Computed properties of In2CN (R-3m)

This crystal was modelled from Sc2CN (R-3m; itself made from HfN by substitution) by replacing Sc by In.

How was it computed?
The geometry is from PBE (our DFT code, 420 eV cutoff) under symmetry constraints. Values from the machine-learned potential PET-OMat-S, r2SCAN (our DFT code) and RPBE (VASP) follow a separate relaxation.

Computing times, on virtual CPUs of a shared Intel Xeon (Granite Rapids) server
Method | k-points | One run
PBE (our DFT code) | 13×13×13 | 32 s on 1 CPU
RPBE (VASP) | 13×13×13 | not given
r2SCAN (our DFT code) | 13×13×13 | 57 s on 1 CPU
PET-OMat-S | n/a | under 1 s on 1 CPU
One run is the wall time to compute the 4-atom cell from scratch, at fixed geometry with those k-points, plus any analysis of its bands, orbitals and charges, which differs between methods.

The density of states is a broadened average over interpolated bands, and can be 20% or more from the value at the Fermi level itself. The formation energy's elemental references include diamond-cubic C. The Fermi velocity is from interpolated bands, which at times puts it 10 to 20% too low.

Where are the atoms?
The crystal is trigonal (R-3m). Its primitive cell in extended XYZ format, in Å:
4
Lattice="1.6718 2.8957 0 -1.6718 2.8957 0 0 -1.9305 5.6141" pbc="T T T"
C 0 1.93 2.807
N 0 0 0
In 0 0 4.232
In 0 3.861 1.382

What is known of its stability?
At 0 K, PBE finds no imaginary vibration at the zone centre. In PBE it is unstable against its elements.

What does the calculation predict?
Property | PBE | PET-OMat-S | r2SCAN | RPBE
Formation energy (eV/atom) | 0.921 | 0.882 | 0.744 | n/a
Volume per atom (Å³) | 13.59 | 13.57 | 13.21 | 13.94
Bulk modulus (GPa) | 137 | 136 | n/a | n/a
Density of states at E_F (states/eV per atom) | 0.44 | n/a | 0.41 | 0.45
Shear modulus (GPa) | 72 | 74 | n/a | n/a
Debye temperature from elasticity (K) | 421 | 426 | n/a | n/a
Highest phonon at Γ (cm⁻¹) | 485 | 476 | n/a | n/a
Mean Fermi velocity (10⁵ m/s) | 4.9 | n/a | 5.1 | 4.8

It has no band gap in PBE, and the states at the Fermi level are mainly C p and N p.